Relaxed structures: CsLaCdTe3

In CsLaCdTe3, one Te atom in 18 (4-fold site) was replaced by S, Se or Br. All runs used one cell of 36 atoms, in which the atoms and the lattice relaxed.

CsLaCdTe3 (Cmcm), relaxed in r2SCAN (our DFT code):
{"group": "Cmcm", "cell": {"a": 4.698, "b": 17.052, "c": 12.304}, "sites": [["Cd", "4c", 0, 0.463, 0.75], ["Cs", "4c", 0, 0.2525, 0.25], ["La", "4a", 0, 0, 0], ["Te", "4c", 0, 0.0644, 0.75], ["Te", "8f", 0, 0.3749, 0.5569]]}

CsLaCdTe3 (Cmcm), relaxed in r2SCAN+D3(BJ) (our DFT code):
{"group": "Cmcm", "cell": {"a": 4.664, "b": 16.704, "c": 12.21}, "sites": [["Cd", "4c", 0, 0.4609, 0.75], ["Cs", "4c", 0, 0.2533, 0.25], ["La", "4a", 0, 0, 0], ["Te", "4c", 0, 0.065, 0.75], ["Te", "8f", 0, 0.3716, 0.5554]]}

S substituting for Te (4-fold site) in CsLaCdTe3 (Cmcm), 1 in 18, relaxed in r2SCAN (our DFT code):
{"group": "Amm2", "cell": {"a": 12.177, "b": 14.05, "c": 16.969}, "sites": [["Cd", "2a", 0, 0, 0.8699], ["Cd", "2b", 0.5, 0, 0.7953], ["Cd", "4d", 0, 0.1646, 0.3721], ["Cd", "4e", 0.5, 0.1637, 0.2938], ["Cs", "2a", 0, 0, 0.5865], ["Cs", "2b", 0.5, 0, 0.0788], ["Cs", "4d", 0, 0.1598, 0.0925], ["Cs", "4e", 0.5, 0.1656, 0.5787], ["La", "4c", 0.2373, 0, 0.3304], ["La", "8f", 0.2499, 0.1672, 0.8325], ["S", "2a", 0, 0, 0.291], ["Te", "2b", 0.5, 0, 0.3946], ["Te", "4c", 0.1941, 0, 0.9587], ["Te", "4c", 0.3054, 0, 0.7066], ["Te", "4d", 0, 0.1685, 0.7681], ["Te", "4e", 0.5, 0.168, 0.8963], ["Te", "8f", 0.1947, 0.1667, 0.4593], ["Te", "8f", 0.3036, 0.1662, 0.2055]]}

S substituting for Te (4-fold site) in CsLaCdTe3 (Cmcm), 1 in 18, relaxed in PBEsol (our DFT code):
{"group": "Amm2", "cell": {"a": 11.916, "b": 13.798, "c": 16.628}, "sites": [["Cd", "2a", 0, 0, 0.8683], ["Cd", "2b", 0.5, 0, 0.7972], ["Cd", "4d", 0, 0.165, 0.3704], ["Cd", "4e", 0.5, 0.1646, 0.2953], ["Cs", "2a", 0, 0, 0.5846], ["Cs", "2b", 0.5, 0, 0.0808], ["Cs", "4d", 0, 0.1598, 0.0909], ["Cs", "4e", 0.5, 0.1653, 0.5804], ["La", "4c", 0.2378, 0, 0.33], ["La", "8f", 0.2499, 0.1671, 0.8327], ["S", "2a", 0, 0, 0.288], ["Te", "2b", 0.5, 0, 0.3974], ["Te", "4c", 0.1951, 0, 0.9607], ["Te", "4c", 0.3045, 0, 0.7049], ["Te", "4d", 0, 0.1683, 0.7645], ["Te", "4e", 0.5, 0.168, 0.9002], ["Te", "8f", 0.1958, 0.1666, 0.4611], ["Te", "8f", 0.3029, 0.1667, 0.2035]]}

S substituting for Te (4-fold site) in CsLaCdTe3 (Cmcm), 1 in 18, relaxed in HSE06 (VASP):
{"group": "Amm2", "cell": {"a": 12.14, "b": 14.017, "c": 17.076}, "sites": [["Cd", "2a", 0, 0, 0.8676], ["Cd", "2b", 0.5, 0, 0.7973], ["Cd", "4d", 0, 0.1652, 0.3707], ["Cd", "4e", 0.5, 0.1635, 0.296], ["Cs", "2a", 0, 0, 0.585], ["Cs", "2b", 0.5, 0, 0.0803], ["Cs", "4d", 0, 0.1612, 0.09], ["Cs", "4e", 0.5, 0.1657, 0.5802], ["La", "4c", 0.237, 0, 0.3303], ["La", "8f", 0.25, 0.1672, 0.8324], ["S", "2a", 0, 0, 0.291], ["Te", "2b", 0.5, 0, 0.3962], ["Te", "4c", 0.1939, 0, 0.9569], ["Te", "4c", 0.3055, 0, 0.7082], ["Te", "4d", 0, 0.1687, 0.7668], ["Te", "4e", 0.5, 0.168, 0.8976], ["Te", "8f", 0.1951, 0.1668, 0.4577], ["Te", "8f", 0.3038, 0.1661, 0.2073]]}

Se substituting for Te (4-fold site) in CsLaCdTe3 (Cmcm), 1 in 18, relaxed in r2SCAN (our DFT code):
{"group": "Amm2", "cell": {"a": 12.223, "b": 14.066, "c": 16.978}, "sites": [["Cd", "2a", 0, 0, 0.8704], ["Cd", "2b", 0.5, 0, 0.7956], ["Cd", "4d", 0, 0.1656, 0.3715], ["Cd", "4e", 0.5, 0.165, 0.2945], ["Cs", "2a", 0, 0, 0.5862], ["Cs", "2b", 0.5, 0, 0.0794], ["Cs", "4d", 0, 0.1611, 0.0915], ["Cs", "4e", 0.5, 0.1658, 0.5793], ["La", "4c", 0.2424, 0, 0.3312], ["La", "8f", 0.2499, 0.167, 0.8329], ["Se", "2a", 0, 0, 0.2818], ["Te", "2b", 0.5, 0, 0.3954], ["Te", "4c", 0.1939, 0, 0.9589], ["Te", "4c", 0.3059, 0, 0.7071], ["Te", "4d", 0, 0.1676, 0.7684], ["Te", "4e", 0.5, 0.1675, 0.8968], ["Te", "8f", 0.194, 0.1666, 0.4591], ["Te", "8f", 0.3048, 0.1665, 0.2062]]}

Se substituting for Te (4-fold site) in CsLaCdTe3 (Cmcm), 1 in 18, relaxed in PBEsol (our DFT code):
{"group": "Amm2", "cell": {"a": 11.959, "b": 13.813, "c": 16.643}, "sites": [["Cd", "2a", 0, 0, 0.8688], ["Cd", "2b", 0.5, 0, 0.7974], ["Cd", "4d", 0, 0.1658, 0.3697], ["Cd", "4e", 0.5, 0.1655, 0.296], ["Cs", "2a", 0, 0, 0.5843], ["Cs", "2b", 0.5, 0, 0.0814], ["Cs", "4d", 0, 0.1613, 0.0898], ["Cs", "4e", 0.5, 0.1656, 0.5811], ["La", "4c", 0.2427, 0, 0.331], ["La", "8f", 0.2499, 0.167, 0.833], ["Se", "2a", 0, 0, 0.2782], ["Te", "2b", 0.5, 0, 0.3985], ["Te", "4c", 0.1949, 0, 0.9608], ["Te", "4c", 0.3049, 0, 0.7054], ["Te", "4d", 0, 0.1674, 0.7649], ["Te", "4e", 0.5, 0.1675, 0.9006], ["Te", "8f", 0.1951, 0.1665, 0.4609], ["Te", "8f", 0.304, 0.1669, 0.2043]]}

Se substituting for Te (4-fold site) in CsLaCdTe3 (Cmcm), 1 in 18, relaxed in HSE06 (VASP):
{"group": "Amm2", "cell": {"a": 12.189, "b": 14.031, "c": 17.082}, "sites": [["Cd", "2a", 0, 0, 0.8684], ["Cd", "2b", 0.5, 0, 0.7976], ["Cd", "4d", 0, 0.1658, 0.3697], ["Cd", "4e", 0.5, 0.165, 0.2966], ["Cs", "2a", 0, 0, 0.5846], ["Cs", "2b", 0.5, 0, 0.081], ["Cs", "4d", 0, 0.162, 0.0896], ["Cs", "4e", 0.5, 0.1658, 0.5808], ["La", "4c", 0.2423, 0, 0.3311], ["La", "8f", 0.25, 0.167, 0.8329], ["Se", "2a", 0, 0, 0.281], ["Te", "2b", 0.5, 0, 0.3968], ["Te", "4c", 0.1937, 0, 0.9572], ["Te", "4c", 0.306, 0, 0.7088], ["Te", "4d", 0, 0.1677, 0.7672], ["Te", "4e", 0.5, 0.1675, 0.8982], ["Te", "8f", 0.1942, 0.1666, 0.4574], ["Te", "8f", 0.305, 0.1666, 0.2079]]}

Br substituting for Te (4-fold site) in CsLaCdTe3 (Cmcm), 1 in 18, relaxed in r2SCAN (our DFT code):
{"group": "Amm2", "cell": {"a": 12.242, "b": 14.147, "c": 16.98}, "sites": [["Br", "2a", 0, 0, 0.2778], ["Cd", "2a", 0, 0, 0.868], ["Cd", "2b", 0.5, 0, 0.7959], ["Cd", "4d", 0, 0.1841, 0.3758], ["Cd", "4e", 0.5, 0.1666, 0.2954], ["Cs", "2a", 0, 0, 0.5843], ["Cs", "2b", 0.5, 0, 0.079], ["Cs", "4d", 0, 0.1624, 0.0897], ["Cs", "4e", 0.5, 0.1675, 0.5809], ["La", "4c", 0.2516, 0, 0.333], ["La", "8f", 0.2501, 0.1657, 0.8324], ["Te", "2b", 0.5, 0, 0.3971], ["Te", "4c", 0.1923, 0, 0.9588], ["Te", "4c", 0.3069, 0, 0.7062], ["Te", "4d", 0, 0.1651, 0.766], ["Te", "4e", 0.5, 0.1673, 0.8965], ["Te", "8f", 0.1938, 0.1657, 0.459], ["Te", "8f", 0.3052, 0.1651, 0.2069]]}

Br substituting for Te (4-fold site) in CsLaCdTe3 (Cmcm), 1 in 18, relaxed in PBEsol (our DFT code):
{"group": "Amm2", "cell": {"a": 11.973, "b": 13.873, "c": 16.657}, "sites": [["Br", "2a", 0, 0, 0.2772], ["Cd", "2a", 0, 0, 0.8667], ["Cd", "2b", 0.5, 0, 0.7973], ["Cd", "4d", 0, 0.1851, 0.3751], ["Cd", "4e", 0.5, 0.1666, 0.2968], ["Cs", "2a", 0, 0, 0.5823], ["Cs", "2b", 0.5, 0, 0.0804], ["Cs", "4d", 0, 0.1623, 0.0878], ["Cs", "4e", 0.5, 0.1673, 0.5823], ["La", "4c", 0.2513, 0, 0.3327], ["La", "8f", 0.2501, 0.1659, 0.8323], ["Te", "2b", 0.5, 0, 0.4003], ["Te", "4c", 0.1933, 0, 0.9605], ["Te", "4c", 0.3059, 0, 0.7043], ["Te", "4d", 0, 0.165, 0.7622], ["Te", "4e", 0.5, 0.1674, 0.9], ["Te", "8f", 0.1952, 0.1656, 0.4611], ["Te", "8f", 0.3044, 0.1653, 0.2048]]}

Br substituting for Te (4-fold site) in CsLaCdTe3 (Cmcm), 1 in 18, relaxed in r2SCAN+D3(BJ) (our DFT code):
{"group": "Amm2", "cell": {"a": 12.149, "b": 14.024, "c": 16.641}, "sites": [["Br", "2a", 0, 0, 0.2779], ["Cd", "2a", 0, 0, 0.8701], ["Cd", "2b", 0.5, 0, 0.7936], ["Cd", "4d", 0, 0.1852, 0.3787], ["Cd", "4e", 0.5, 0.1664, 0.2933], ["Cs", "2a", 0, 0, 0.5847], ["Cs", "2b", 0.5, 0, 0.078], ["Cs", "4d", 0, 0.161, 0.0911], ["Cs", "4e", 0.5, 0.1676, 0.5799], ["La", "4c", 0.2513, 0, 0.333], ["La", "8f", 0.2502, 0.1659, 0.8321], ["Te", "2b", 0.5, 0, 0.3977], ["Te", "4c", 0.1938, 0, 0.9618], ["Te", "4c", 0.3055, 0, 0.7027], ["Te", "4d", 0, 0.1653, 0.7651], ["Te", "4e", 0.5, 0.1674, 0.8969], ["Te", "8f", 0.1951, 0.1658, 0.4626], ["Te", "8f", 0.3038, 0.1649, 0.2035]]}

Br substituting for Te (4-fold site) in CsLaCdTe3 (Cmcm), 1 in 18, relaxed in HSE06 (VASP):
{"group": "Amm2", "cell": {"a": 12.218, "b": 14.085, "c": 17.119}, "sites": [["Br", "2a", 0, 0, 0.2776], ["Cd", "2a", 0, 0, 0.8661], ["Cd", "2b", 0.5, 0, 0.7977], ["Cd", "4d", 0, 0.1847, 0.3747], ["Cd", "4e", 0.5, 0.1669, 0.297], ["Cs", "2a", 0, 0, 0.5826], ["Cs", "2b", 0.5, 0, 0.0804], ["Cs", "4d", 0, 0.1632, 0.0877], ["Cs", "4e", 0.5, 0.1674, 0.5823], ["La", "4c", 0.2525, 0, 0.3329], ["La", "8f", 0.2503, 0.1657, 0.8324], ["Te", "2b", 0.5, 0, 0.3981], ["Te", "4c", 0.1919, 0, 0.957], ["Te", "4c", 0.3072, 0, 0.708], ["Te", "4d", 0, 0.1655, 0.7648], ["Te", "4e", 0.5, 0.1673, 0.8977], ["Te", "8f", 0.1938, 0.1656, 0.4573], ["Te", "8f", 0.3055, 0.1652, 0.2086]]}
